Relaxed structures from a DFT study of interstitial H in AlSb (F-43m)

They can include metastable forms and reference structures, such as a clean host or a free molecule. Learned potentials proposed many of the starting structures, and made any amorphous part.

A periodic cell (Al27HSb27, charge +1), relaxed in r2SCAN+rVV10:
55
Lattice="9.2372 0 -9.2372 0 9.2372 -9.2372 9.2372 9.2372 0" pbc="T T T"
Sb 11.027 10.551 -17.138
Sb 13.862 13.848 -16.914
Sb 16.917 16.917 -16.916
H 10.381 11.742 -16.024
Sb 10.794 7.679 -13.854
Sb 7.729 10.742 -13.86
Sb 13.875 10.796 -13.854
Sb 16.95 13.865 -13.859
Sb 10.834 13.941 -13.767
Sb 13.874 16.943 -13.846
Al 6.181 6.164 -12.316
Al 9.291 9.234 -12.306
Al 6.214 12.322 -12.336
Al 12.337 12.306 -12.289
Al 9.24 15.455 -12.254
Sb 10.789 4.607 -10.788
Sb 7.74 7.692 -10.789
Sb 13.86 7.683 -10.779
Sb 4.703 10.762 -10.818
Sb 10.794 10.782 -10.761
Sb 16.918 10.799 -10.805
Sb 7.717 13.862 -10.765
Sb 13.868 13.876 -10.777
Sb 10.817 16.983 -10.731
Al 18.372 9.216 -9.264
Al 3.096 6.155 -9.218
Al 9.286 6.169 -9.245
Al 6.215 9.23 -9.243
Al 12.331 9.227 -9.241
Al 9.255 12.321 -9.228
Al 15.378 12.305 -9.244
Al 6.152 15.381 -9.236
Sb 7.704 4.63 -7.748
Sb 4.69 7.668 -7.713
Sb 10.794 7.708 -7.692
Sb 7.721 10.78 -7.695
Sb 13.854 10.776 -7.702
Sb 10.796 13.856 -7.692
Al 3.095 3.079 -6.155
Al 0.017 6.152 -6.164
Al 12.337 6.184 -6.16
Al 9.255 9.243 -6.154
Al 15.387 9.243 -6.167
Al 6.188 12.315 -6.16
Al 6.2 6.145 -6.145
Al 3.194 9.14 -6.101
Al 9.084 3.322 -5.94
Sb 4.652 4.607 -4.626
Sb 7.718 7.709 -4.613
Sb 10.796 10.779 -4.619
Al 3.102 0.018 -3.082
Al 3.104 6.136 -3.087
Al 6.152 9.223 -3.083
Al 9.251 12.315 -3.096
Al 3.193 3.106 -0.095

A periodic cell (Al27HSb27, charge -1), relaxed in r2SCAN+rVV10:
55
Lattice="9.2372 0 -9.2372 0 9.2372 -9.2372 9.2372 9.2372 0" pbc="T T T"
Sb 13.955 13.821 -16.96
Sb 10.785 10.813 -16.927
Sb 16.938 16.973 -16.94
Al 12.324 9.259 -15.388
Al 12.761 15.08 -14.956
Sb 10.776 7.714 -13.858
Sb 13.857 10.813 -13.856
Sb 16.954 13.832 -13.946
Sb 13.853 17.205 -13.859
Sb 7.732 10.812 -13.846
Sb 10.756 13.824 -13.763
H 13.88 14.284 -13.835
Al 15.031 15.154 -12.678
Al 9.227 3.129 -12.325
Al 12.314 6.163 -12.316
Al 9.144 9.146 -12.288
Al 15.388 9.258 -12.324
Al 12.246 12.226 -12.244
Sb 7.532 7.5 -10.942
Sb 10.764 4.654 -10.764
Sb 13.855 7.713 -10.779
Sb 16.925 10.817 -10.788
Sb 13.761 13.831 -10.756
Sb 7.711 13.857 -10.767
Sb 10.772 16.973 -10.775
Sb 10.728 10.641 -10.731
Sb 4.629 10.81 -10.743
Al 6.187 9.146 -9.329
Al 9.235 0.045 -9.24
Al 6.148 3.128 -9.249
Al 12.321 3.125 -9.227
Al 3.054 6.178 -9.222
Al 9.24 6.279 -9.237
Al 9.234 12.263 -9.24
Al 12.27 9.132 -9.145
Sb 7.71 4.655 -7.715
Sb 4.616 7.714 -7.699
Sb 7.746 10.639 -7.744
Sb 13.834 10.809 -7.747
Sb 10.759 13.853 -7.713
Sb 10.949 7.481 -7.527
Al 6.192 0.115 -6.204
Al 9.247 3.127 -6.156
Al 0.013 6.178 -6.18
Al 6.158 6.162 -6.162
Al 9.332 9.13 -6.203
Al 6.234 12.226 -6.227
Al 12.31 12.323 -6.165
Sb 4.612 4.625 -4.625
Sb 7.695 7.713 -4.621
Sb 10.728 10.81 -4.64
Al 6.157 3.092 -3.08
Al 9.224 6.181 -3.062
Al 3.033 0.114 -3.047
Al 6.179 6.18 -0.016

A periodic cell (Al27HSb27, atomic moments summing to 0.4 μB), relaxed in r2SCAN+rVV10:
55
Lattice="9.2372 0 -9.2372 0 9.2372 -9.2372 9.2372 9.2372 0" pbc="T T T"
Al 15.435 15.432 -18.461
Sb 11.18 10.458 -17.291
Sb 13.898 13.895 -16.919
Sb 16.969 16.976 -16.913
H 9.92 11.377 -16.085
Al 6.178 9.266 -15.378
Al 12.344 15.424 -15.391
Sb 10.788 7.737 -13.854
Sb 13.895 10.79 -13.85
Sb 10.833 13.869 -13.85
Sb 16.962 13.872 -13.851
Sb 7.662 10.789 -13.779
Sb 13.883 16.954 -13.845
Al 6.185 6.17 -12.309
Al 12.333 6.192 -12.321
Al 3.097 9.243 -12.3
Al 9.256 9.262 -12.295
Al 6.156 12.329 -12.285
Al 12.347 12.317 -12.306
Al 9.261 15.368 -12.339
Sb 10.79 4.658 -10.781
Sb 7.719 7.714 -10.767
Sb 13.88 7.716 -10.771
Sb 4.646 10.788 -10.775
Sb 10.799 10.799 -10.762
Sb 16.971 10.791 -10.774
Sb 7.713 13.876 -10.77
Sb 13.891 13.857 -10.772
Sb 10.798 16.882 -10.82
Al 9.254 18.412 -9.312
Al 6.189 3.081 -9.226
Al 3.106 6.156 -9.234
Al 9.267 6.188 -9.224
Al 6.17 9.243 -9.224
Al 12.345 9.258 -9.23
Al 9.251 12.336 -9.23
Sb 7.723 4.64 -7.71
Sb 4.689 7.646 -7.688
Sb 10.805 7.726 -7.688
Sb 7.719 10.786 -7.695
Sb 13.877 10.799 -7.684
Sb 10.798 13.868 -7.69
Al 0.028 6.175 -6.153
Al 6.189 12.33 -6.157
Al 3.1 3.098 -6.142
Al 6.205 6.135 -6.147
Al 3.195 9.174 -6.131
Al 9.256 9.251 -6.147
Al 9.092 3.199 -5.982
Sb 4.638 4.637 -4.603
Sb 7.724 7.701 -4.613
Sb 10.802 10.786 -4.61
Al 0.032 3.094 -3.077
Al 6.192 9.244 -3.072
Al 3.169 3.162 -0.056

A periodic cell (Al27HSb27, charge +1), relaxed in r2SCAN+rVV10:
55
Lattice="9.2372 0 -9.2372 0 9.2372 -9.2372 9.2372 9.2372 0" pbc="T T T"
Sb 10.779 10.767 -16.949
Sb 13.838 13.858 -16.93
Sb 16.915 16.937 -16.931
Al 12.29 9.244 -15.381
Al 15.376 12.323 -15.391
Al 18.449 15.398 -15.391
Al 9.293 12.246 -15.327
Sb 10.756 7.694 -13.857
Sb 13.835 10.787 -13.855
Sb 16.912 13.86 -13.854
Sb 13.835 16.944 -13.858
Sb 7.675 10.763 -13.848
Sb 10.763 13.878 -13.849
Al 9.22 9.226 -12.311
Al 15.354 9.277 -12.271
Al 6.17 12.32 -12.303
Al 12.279 12.304 -12.318
Al 18.453 12.325 -12.325
Al 9.224 15.384 -12.283
Al 15.375 15.4 -12.329
Sb 10.802 4.602 -10.815
Sb 7.67 7.692 -10.778
Sb 13.833 7.697 -10.765
Sb 4.612 10.786 -10.785
Sb 10.748 10.771 -10.773
Sb 16.928 10.802 -10.752
Sb 7.681 13.861 -10.757
Sb 13.808 13.879 -10.802
Sb 10.759 16.954 -10.775
Al 9.3 6.184 -9.323
Al 15.259 12.271 -9.284
Al 15.375 6.16 -9.227
Al 12.272 9.22 -9.237
Al 18.451 9.232 -9.225
Al 6.161 9.258 -9.243
Al 3.083 12.318 -9.238
Al 9.218 12.309 -9.233
Al 12.266 15.382 -9.24
Sb 7.891 4.381 -7.918
Sb 4.564 7.735 -7.744
Sb 10.744 7.687 -7.679
Sb 7.677 10.785 -7.689
Sb 13.803 10.755 -7.682
Sb 10.742 13.859 -7.695
H 7.115 5.567 -6.887
Al 12.308 6.16 -6.159
Al 15.378 9.233 -6.162
Al 9.222 9.259 -6.161
Al 12.273 12.318 -6.169
Al 5.928 6.42 -5.924
Sb 4.592 4.586 -4.607
Sb 10.76 10.781 -4.609
Sb 7.719 7.766 -4.542
Al 3.071 0.007 -3.077
Al 3.074 6.164 -3.09

A periodic cell (Al27HSb27, atomic moments summing to 0.4 μB), relaxed in r2SCAN+rVV10:
55
Lattice="9.2372 0 -9.2372 0 9.2372 -9.2372 9.2372 9.2372 0" pbc="T T T"
Sb 10.811 10.829 -16.906
Sb 13.864 13.833 -16.933
Sb 16.815 16.851 -16.872
Al 12.317 9.243 -15.384
Al 18.429 15.351 -15.37
Sb 10.739 7.697 -13.884
Sb 7.679 10.779 -13.869
Sb 10.777 13.84 -13.869
Sb 13.86 16.902 -13.879
Sb 13.879 10.746 -13.821
Sb 16.939 13.777 -13.794
Al 9.211 9.226 -12.331
Al 12.318 12.3 -12.323
Al 15.386 15.355 -12.316
Sb 10.811 16.89 -10.873
Sb 10.762 4.607 -10.791
Sb 7.676 7.688 -10.79
Sb 13.821 7.684 -10.803
Sb 4.594 10.763 -10.805
Sb 10.757 10.767 -10.797
Sb 7.68 13.837 -10.811
Sb 13.868 13.811 -10.77
Sb 17.01 10.637 -10.648
Al 9.217 6.142 -9.253
Al 6.133 9.229 -9.255
Al 12.288 9.218 -9.254
Al 9.211 12.297 -9.259
Al 12.297 15.375 -9.268
Al 15.416 12.258 -9.243
Al 0.197 9.052 -9.089
H 0.743 7.884 -7.969
Sb 7.671 4.616 -7.709
Sb 4.577 7.7 -7.726
Sb 10.757 7.678 -7.711
Sb 7.677 10.764 -7.713
Sb 13.808 10.778 -7.717
Sb 10.723 13.866 -7.726
Al 9.213 3.091 -6.166
Al 12.306 6.142 -6.182
Al 6.116 6.159 -6.188
Al 9.215 9.217 -6.177
Al 15.339 9.271 -6.152
Al 12.264 12.327 -6.189
Al 6.157 12.29 -6.139
Sb 4.58 4.616 -4.65
Sb 7.672 7.678 -4.645
Sb 10.755 10.765 -4.647
Al 6.12 3.075 -3.108
Al 9.215 6.134 -3.122
Al 3.039 6.151 -3.112
Al 12.32 9.225 -3.141
Al 6.196 9.218 -3.039
Al 9.229 12.219 -3.012
Al 6.115 6.119 -0.058
Al 3.082 3.085 -0.021

A periodic cell (Al27HSb27, atomic moments summing to 0.5 μB), relaxed in r2SCAN+rVV10:
55
Lattice="9.2372 0 -9.2372 0 9.2372 -9.2372 9.2372 9.2372 0" pbc="T T T"
Al 12.303 12.291 -18.454
Sb 10.752 10.767 -16.902
Sb 13.823 13.809 -16.878
Sb 16.935 16.882 -16.914
Al 6.171 9.186 -15.358
Al 15.378 12.276 -15.367
Sb 13.773 10.782 -13.868
Sb 10.735 13.944 -13.872
Sb 10.766 7.645 -13.843
Sb 7.699 10.754 -13.848
Sb 16.919 13.809 -13.828
Sb 13.852 16.897 -13.826
Al 12.244 12.365 -12.35
Al 9.214 9.188 -12.316
Al 6.156 12.29 -12.299
Al 18.455 12.274 -12.287
Al 15.376 15.35 -12.28
Al 12.313 18.452 -12.295
Al 15.071 9.452 -11.987
Sb 13.865 7.4 -10.769
Sb 7.687 7.659 -10.758
H 13.875 10.319 -10.816
Sb 4.611 10.757 -10.759
Sb 10.726 10.774 -10.825
Sb 7.73 13.806 -10.773
Sb 10.773 16.909 -10.751
Sb 10.73 4.575 -10.737
Sb 16.95 10.78 -10.685
Sb 13.844 13.791 -10.749
Al 12.793 9.586 -9.703
Al 9.303 6.229 -9.173
Al 0.005 9.204 -9.201
Al 6.15 9.216 -9.224
Al 9.234 12.269 -9.211
Al 6.199 15.269 -9.165
Al 12.321 15.362 -9.228
Al 6.205 3.124 -9.144
Sb 10.896 7.863 -7.804
Sb 4.608 7.673 -7.682
Sb 7.688 10.741 -7.667
Sb 10.781 13.809 -7.688
Sb 7.726 4.7 -7.636
Sb 13.915 10.768 -7.632
Al 12.27 6.235 -6.213
Al 3.05 9.202 -6.158
Al 9.228 3.1 -6.13
Al 6.185 6.229 -6.072
Al 9.241 9.188 -6.144
Al 12.309 12.271 -6.144
Al 9.231 15.337 -6.14
Sb 4.632 4.569 -4.637
Sb 10.763 10.746 -4.596
Sb 7.579 7.853 -4.484
Al 3.025 6.035 -3.108
Al 9.165 6.228 -3.089

A periodic cell (Al27HSb27, charge -1), relaxed in r2SCAN+rVV10:
55
Lattice="9.2372 0 -9.2372 0 9.2372 -9.2372 9.2372 9.2372 0" pbc="T T T"
Al 18.464 18.454 -18.462
Sb 10.76 10.762 -16.912
Sb 13.845 13.841 -16.897
Sb 16.917 16.92 -16.918
Al 9.236 6.16 -15.371
Al 12.297 9.218 -15.365
Al 15.386 12.307 -15.348
Al 12.328 15.325 -15.275
Sb 7.625 10.791 -13.971
Sb 10.764 7.691 -13.812
Sb 13.846 10.754 -13.817
Sb 10.745 13.776 -13.815
Sb 16.938 13.855 -13.818
Sb 13.872 16.928 -13.821
Al 9.155 9.293 -12.384
Al 9.233 3.075 -12.266
Al 6.161 6.149 -12.266
Al 15.386 9.217 -12.264
Al 12.304 12.281 -12.261
Al 9.223 15.354 -12.294
Al 12.305 18.448 -12.289
Sb 10.848 4.576 -10.794
Sb 13.879 7.603 -10.808
Sb 7.679 7.754 -10.783
Sb 4.619 10.762 -10.761
Sb 10.694 10.77 -10.788
Sb 7.67 13.807 -10.77
Sb 10.762 16.903 -10.759
Sb 16.918 10.777 -10.736
Sb 13.862 13.825 -10.744
H 10.787 7.641 -10.313
Al 11.896 8.782 -9.5
Al 9.578 6.468 -9.44
Al 6.142 9.232 -9.2
Al 3.084 12.283 -9.206
Al 9.213 12.3 -9.207
Al 6.162 15.357 -9.219
Al 12.312 15.368 -9.22
Al 6.118 3.029 -9.131
Sb 7.786 4.725 -7.882
Sb 13.644 10.581 -7.913
Sb 4.605 7.683 -7.672
Sb 10.762 13.838 -7.675
Sb 7.687 10.76 -7.645
Sb 10.733 7.669 -7.399
Al 15.276 9.258 -6.253
Al 9.165 3.138 -6.241
Al 6.216 6.097 -6.23
Al 12.332 12.2 -6.243
Al 9.172 9.25 -6.012
Sb 4.632 4.554 -4.732
Sb 7.64 7.652 -4.563
Sb 10.78 10.791 -4.57
Al 6.134 3.055 -3.117
Al 3.127 6.084 -3.143

A periodic cell (Al27HSb27, charge -1), relaxed in r2SCAN+rVV10:
55
Lattice="9.2372 0 -9.2372 0 9.2372 -9.2372 9.2372 9.2372 0" pbc="T T T"
Al 15.39 15.38 -18.402
Sb 10.75 10.709 -16.971
Sb 13.86 13.806 -16.913
Sb 16.958 16.926 -16.907
Al 6.184 9.223 -15.362
Al 9.243 12.286 -15.382
Al 12.364 15.375 -15.386
Sb 10.881 13.767 -13.909
Sb 10.79 7.676 -13.842
Sb 7.722 10.748 -13.824
Sb 13.865 10.726 -13.845
Sb 16.951 13.815 -13.837
Sb 13.873 16.924 -13.83
Al 9.249 9.202 -12.295
Al 15.408 9.225 -12.283
Al 6.191 12.317 -12.308
Al 12.357 12.275 -12.299
Al 15.406 15.359 -12.305
Al 12.238 18.347 -12.245
Sb 10.55 16.698 -10.997
Sb 10.79 4.588 -10.754
Sb 7.701 7.675 -10.757
Sb 4.587 10.721 -10.81
Sb 10.787 10.758 -10.759
Sb 13.861 13.839 -10.753
Sb 13.871 7.673 -10.745
Sb 16.954 10.749 -10.739
Sb 7.639 13.774 -10.631
Al 12.219 15.431 -9.334
Al 9.297 18.346 -9.314
Al 6.182 3.075 -9.213
Al 9.25 6.136 -9.223
Al 6.127 9.216 -9.236
Al 12.334 9.226 -9.213
Al 3.089 12.248 -9.227
Al 9.256 12.273 -9.18
Sb 7.714 4.617 -7.673
Sb 4.569 7.655 -7.743
Sb 10.799 7.673 -7.678
Sb 7.703 10.722 -7.681
Sb 13.877 10.769 -7.669
Sb 10.804 13.843 -7.686
Al 6.14 6.163 -6.166
Al 3.079 9.212 -6.179
Al 3.101 3.076 -6.126
Al 9.265 9.222 -6.137
Al 6.175 12.271 -6.137
Al 9.249 15.36 -6.141
Sb 4.632 4.622 -4.591
Sb 7.658 7.735 -4.649
Sb 10.814 10.746 -4.596
H 7.836 4.618 -4.437
Al 8.763 5.613 -3.524
Al 3.084 6.138 -3.053
Al 9.256 12.272 -3.06

A periodic cell (Al64HSb64, charge +1), relaxed in r2SCAN+rVV10:
129
Lattice="-12.3163 0 12.3163 0 12.3163 12.3163 -12.3163 12.3163 0" pbc="T T T"
Al -9.233 9.23 0.008
Al -6.163 3.087 3.083
Al -9.227 6.16 3.085
Al -9.137 12.222 3.137
Al -0.219 3.318 3.313
Sb -4.608 4.616 4.616
Sb -7.681 7.695 4.619
Sb -10.777 10.758 4.625
Sb -13.875 13.811 4.643
Al -6.156 0.005 6.163
Al -9.226 3.084 6.159
Al -6.143 6.159 6.16
Al -0.018 6.209 6.21
Al -15.385 9.238 6.158
Al -9.226 9.221 6.164
Al -3.077 9.247 6.17
Al -12.285 12.31 6.178
Al -6.161 12.312 6.168
Al -15.392 15.403 6.168
Al -9.236 15.39 6.184
Sb -7.682 4.617 7.696
Sb -10.773 7.686 7.695
Sb -4.609 7.697 7.703
Sb -13.84 10.772 7.696
Sb -7.699 10.768 7.702
Sb -16.912 13.848 7.693
Sb -10.771 13.858 7.718
Sb -13.854 16.938 7.713
Al -9.231 0.005 9.225
Al -15.388 6.158 9.233
Al -9.227 6.154 9.229
Al -18.462 9.239 9.239
Al -12.299 9.235 9.236
Al -6.16 9.226 9.239
Al -15.372 12.316 9.238
Al -9.229 12.31 9.246
Al -3.1 12.313 9.232
Al -18.432 15.409 9.216
Al -6.166 15.399 9.239
Al -9.236 18.481 9.248
Al -0.006 9.256 9.255
Al -12.312 15.403 9.251
Al -15.391 18.482 9.251
Sb -19.952 13.834 10.731
Sb -10.779 4.614 10.762
Sb -13.843 7.694 10.769
Sb -7.702 7.69 10.78
Sb -16.91 10.77 10.771
Sb -10.771 10.777 10.784
Sb -4.631 10.775 10.778
Sb -13.845 13.857 10.784
Sb -7.703 13.864 10.781
Sb -16.926 16.94 10.789
Sb -10.774 16.945 10.785
Sb -13.852 20.022 10.789
Al -9.131 3.124 12.216
Al -18.475 6.166 12.318
Al -12.288 6.176 12.308
Al -6.162 6.158 12.319
Al -15.373 9.237 12.315
Al -9.229 9.242 12.318
Al -3.099 9.229 12.314
Al -18.436 12.312 12.314
Al -12.305 12.32 12.323
Al -6.173 12.313 12.313
Al -0.102 12.271 12.269
Al -15.382 15.399 12.321
Al -9.237 15.403 12.323
Al -3.115 15.389 12.308
Al -12.314 18.48 12.324
Sb -22.836 13.618 13.619
Sb -13.883 4.649 13.811
Sb -16.918 7.697 13.846
Sb -19.959 10.74 13.84
Sb -10.775 7.714 13.861
Sb -13.846 10.782 13.859
Sb -7.7 10.779 13.866
Sb -16.918 13.857 13.86
Sb -10.77 13.862 13.863
Sb -4.639 13.857 13.854
Sb -20.011 16.934 13.874
Sb -13.848 16.939 13.863
Sb -7.694 16.944 13.856
Sb -16.945 20.011 13.863
Sb -10.769 20.013 13.863
Sb -13.881 23.075 13.877
H -23.581 14.799 14.741
Al -15.399 6.174 15.404
Al -9.235 6.182 15.391
Al -18.437 9.219 15.409
Al -12.313 9.25 15.405
Al -6.161 9.24 15.4
Al -15.383 12.318 15.402
Al -9.235 12.323 15.402
Al -3.113 12.312 15.385
Al -18.458 15.392 15.396
Al -12.309 15.4 15.401
Al -15.399 18.471 15.393
Al -12.316 21.539 15.397
Sb -13.856 7.712 16.941
Sb -16.927 10.786 16.944
Sb -10.773 10.785 16.943
Sb -20.007 13.871 16.944
Sb -13.849 13.862 16.938
Sb -7.691 13.859 16.94
Sb -16.937 16.94 16.939
Sb -10.765 16.937 16.937
Sb -20.012 20.02 16.945
Sb -13.859 20.005 16.934
Sb -16.938 23.09 16.947
Sb -23.068 17.004 17.005
Al -9.235 9.247 18.479
Al -12.315 12.322 18.477
Al -15.401 15.392 18.47
Al -18.47 18.481 18.48
Al -12.313 18.469 18.469
Sb -13.854 10.789 20.022
Sb -16.945 13.862 20.014
Sb -10.768 13.86 20.009
Sb -20.014 16.947 20.018
Sb -13.86 16.933 20.004
Sb -23.085 20.045 20.043
Sb -16.925 20.018 20.015
Sb -20.003 23.092 20.019
Al -12.316 15.395 21.534
Sb -13.881 13.879 23.074
Sb -16.943 16.947 23.086
Sb -20.008 20.023 23.093
Sb -23.078 23.108 23.106

A periodic cell (Al64HSb64, charge -1), relaxed in r2SCAN+rVV10:
129
Lattice="-12.3163 0 12.3163 0 12.3163 12.3163 -12.3163 12.3163 0" pbc="T T T"
Al -3.076 0.01 3.075
Al -9.241 12.306 3.076
Sb -4.61 4.619 4.609
Sb -7.698 7.689 4.609
Sb -10.782 10.758 4.613
Sb -13.847 13.863 4.615
Al -6.113 0.107 6.11
Al -6.156 6.151 6.152
Al -9.239 9.222 6.157
Al -3.067 9.231 6.166
Al -12.319 12.306 6.155
Al -6.153 12.303 6.158
Al -15.377 15.411 6.161
Al -9.226 15.396 6.169
Sb -7.703 4.617 7.691
Sb -10.786 7.688 7.698
Sb -4.613 7.684 7.698
Sb -13.869 10.781 7.698
Sb -7.696 10.762 7.699
Sb -10.774 13.841 7.693
Sb -16.895 13.878 7.712
Sb -13.836 16.937 7.7
Al -6.162 3.078 9.233
Al -9.242 6.15 9.239
Al -15.396 6.175 9.238
Al -12.327 9.237 9.233
Al -6.155 9.221 9.24
Al -9.237 12.303 9.242
Al -3.074 12.303 9.24
Al -12.351 15.339 9.24
Al -15.389 18.464 9.242
Al -9.285 0.108 9.283
Al -15.48 12.225 9.277
Al -9.29 18.404 9.295
Al -12.322 21.555 9.252
Sb -17.089 10.578 10.623
Sb -10.785 4.619 10.786
Sb -13.866 7.71 10.786
Sb -7.697 7.683 10.782
Sb -10.776 10.763 10.783
Sb -4.612 10.758 10.783
Sb -13.896 13.79 10.766
Sb -7.688 13.843 10.776
Sb -19.999 13.878 10.817
Sb -10.806 16.832 10.812
Sb -16.931 16.923 10.779
Sb -13.847 19.997 10.788
Al -18.434 12.225 12.232
Al -12.32 0.01 12.32
Al -15.399 3.096 12.313
Al -18.474 6.175 12.315
Al -12.317 6.178 12.32
Al -9.229 9.23 12.329
Al -15.44 9.287 12.272
Al -12.324 12.302 12.326
Al -6.155 12.303 12.321
Al -21.549 15.41 12.335
Al -15.401 15.357 12.309
Al -12.317 18.431 12.318
Al -18.469 18.463 12.322
Al -15.387 21.533 12.323
Al -9.251 21.555 12.324
Al -9.238 15.336 12.355
Sb -16.926 7.711 13.846
Sb -20.013 10.781 13.842
Sb -16.944 13.791 13.815
Sb -4.617 13.863 13.847
Sb -7.7 16.939 13.837
Sb -10.789 19.999 13.848
Sb -13.855 4.63 13.856
Sb -10.784 7.71 13.87
Sb -13.853 10.754 13.858
Sb -7.697 10.778 13.872
Sb -10.765 13.79 13.899
Sb -23.095 13.863 13.865
Sb -20.01 16.936 13.875
Sb -13.857 16.892 13.855
Sb -16.922 19.997 13.864
Sb -13.856 23.091 13.855
Al -12.312 3.097 15.4
Al -15.392 6.177 15.394
Al -9.236 6.172 15.399
Al -18.479 9.237 15.385
Al -12.263 9.293 15.449
Al -15.384 12.302 15.387
Al -18.47 15.338 15.362
Al -12.31 15.358 15.399
Al -6.163 15.411 15.377
Al -15.394 18.431 15.395
Al -9.243 18.466 15.388
Al -12.324 21.536 15.388
Al -18.458 21.555 15.389
Al -9.283 12.217 15.483
Sb -13.842 7.71 16.927
Sb -16.928 10.764 16.934
Sb -20.019 13.841 16.938
Sb -13.81 13.79 16.945
Sb -7.715 13.875 16.89
Sb -16.898 16.832 16.906
Sb -23.081 16.943 16.945
Sb -10.783 16.926 16.928
Sb -19.947 19.969 16.909
Sb -13.863 19.998 16.923
Sb -16.931 23.108 16.934
Sb -10.608 10.567 17.102
Al -12.227 12.216 18.427
Al -18.417 18.405 18.422
Al -12.312 6.172 18.474
Al -15.355 15.335 18.473
Al -9.241 15.388 18.471
Al -12.323 18.465 18.47
Al -15.387 21.554 18.461
Al -21.125 21.267 18.902
Sb -13.84 10.778 20.012
Sb -16.935 13.843 20.023
Sb -10.822 13.875 19.997
Sb -13.874 16.938 20.012
Sb -20.012 16.953 20.015
Sb -16.908 19.974 19.953
H -19.997 20.388 20.031
Sb -20.01 23.38 20.017
Sb -23.118 19.968 20.08
Al -18.848 21.313 21.18
Al -18.481 15.4 21.547
Al -12.334 15.411 21.55
Sb -13.865 13.864 23.094
Sb -16.942 16.947 23.086
Sb -20.075 19.973 23.119
Sb -23.094 23.108 23.095

A periodic cell (Al64HSb64, atomic moments summing to 0.4 μB), relaxed in r2SCAN+rVV10:
129
Lattice="-12.3163 0 12.3163 0 12.3163 12.3163 -12.3163 12.3163 0" pbc="T T T"
Al -3.09 0.011 3.087
Al -6.166 3.086 3.09
Al -9.246 6.159 3.087
Al -3.093 6.165 3.084
Al -12.312 9.247 3.075
Al -6.128 9.193 3.08
Al -9.143 12.232 3.096
Al -0.203 3.229 3.278
Sb -4.634 4.63 4.63
Sb -7.708 7.702 4.623
Sb -10.786 10.795 4.62
Sb -13.942 13.851 4.708
Al -9.243 3.082 6.167
Al -3.131 3.097 6.21
Al -12.315 6.17 6.155
Al -6.175 6.168 6.166
Al -15.395 9.241 6.163
Al -3.08 9.229 6.159
Al -9.241 9.254 6.157
Al -12.322 12.328 6.174
Al -9.238 15.383 6.161
Al -12.319 18.475 6.17
Sb -7.705 4.624 7.704
Sb -10.776 7.712 7.693
Sb -4.626 7.702 7.703
Sb -13.856 10.778 7.707
Sb -7.697 10.791 7.696
Sb -16.951 13.845 7.715
Sb -10.781 13.863 7.71
Sb -13.867 16.945 7.713
Al -12.307 3.081 9.229
Al -6.149 3.085 9.224
Al -15.385 6.155 9.239
Al -9.237 6.177 9.234
Al -12.311 9.245 9.242
Al -6.158 9.251 9.237
Al -15.399 12.313 9.247
Al -9.233 12.326 9.243
Al -12.326 15.401 9.247
Al -9.233 18.455 9.235
Al -12.319 21.508 9.203
Al -3.089 6.168 9.25
Sb -19.981 13.85 10.739
Sb -10.782 4.638 10.768
Sb -13.846 7.699 10.776
Sb -7.697 7.713 10.777
Sb -16.935 10.762 10.775
Sb -10.778 10.791 10.782
Sb -4.615 10.79 10.777
Sb -13.864 13.858 10.784
Sb -7.694 13.867 10.782
Sb -16.943 16.939 10.78
Sb -10.781 16.934 10.786
Sb -13.862 20.018 10.784
Al -9.16 3.128 12.238
Al -0.01 12.229 12.222
Al -12.311 6.169 12.326
Al -6.154 6.176 12.315
Al -15.391 9.232 12.316
Al -9.235 9.252 12.317
Al -3.076 9.254 12.32
Al -18.477 12.305 12.311
Al -12.323 12.321 12.325
Al -6.157 12.324 12.318
Al -15.406 15.397 12.319
Al -9.241 15.396 12.325
Al -3.079 15.386 12.32
Al -12.326 18.473 12.32
Al -6.155 18.457 12.314
Al -9.233 21.531 12.311
Sb -22.7 13.48 13.466
Sb -13.89 4.652 13.845
Sb -16.925 7.678 13.844
Sb -19.961 10.71 13.847
Sb -10.775 7.714 13.858
Sb -13.862 10.775 13.861
Sb -7.697 10.789 13.861
Sb -16.941 13.846 13.85
Sb -10.781 13.858 13.865
Sb -4.626 13.864 13.864
Sb -13.865 16.933 13.858
Sb -7.704 16.938 13.864
Sb -20.004 16.952 13.86
Sb -16.93 20.028 13.854
Sb -10.784 20.009 13.858
Sb -13.854 23.111 13.864
H -23.959 14.499 14.698
Al -9.244 6.166 15.391
Al -12.321 9.241 15.403
Al -6.158 9.243 15.396
Al -15.404 12.311 15.397
Al -9.24 12.319 15.404
Al -18.466 15.397 15.388
Al -12.325 15.396 15.4
Al -15.392 18.486 15.393
Sb -13.855 7.69 16.937
Sb -16.934 10.761 16.933
Sb -10.774 10.772 16.943
Sb -13.859 13.845 16.934
Sb -20.002 13.859 16.933
Sb -7.703 13.86 16.945
Sb -16.925 16.936 16.927
Sb -10.784 16.933 16.941
Sb -20.006 20.007 16.929
Sb -13.853 20.027 16.932
Sb -16.939 23.095 16.94
Sb -23.079 16.961 16.966
Al -18.463 12.315 18.47
Al -12.32 12.308 18.477
Al -6.165 12.314 18.478
Al -15.387 15.398 18.469
Al -18.469 18.466 18.47
Al -21.549 21.542 18.47
Sb -13.855 10.762 20.012
Sb -10.776 13.845 20.014
Sb -16.921 13.851 20.007
Sb -20.006 16.922 20.007
Sb -13.846 16.939 20.007
Sb -23.081 19.991 20.003
Sb -16.928 20.003 20.012
Sb -20.011 23.079 20.011
Al -15.385 12.315 21.548
Al -18.464 15.387 21.547
Al -21.551 24.62 21.549
Al -18.472 21.539 21.551
Sb -23.084 23.023 23.035
Sb -13.848 13.861 23.087
Sb -16.925 16.924 23.088
Sb -20.008 19.993 23.087
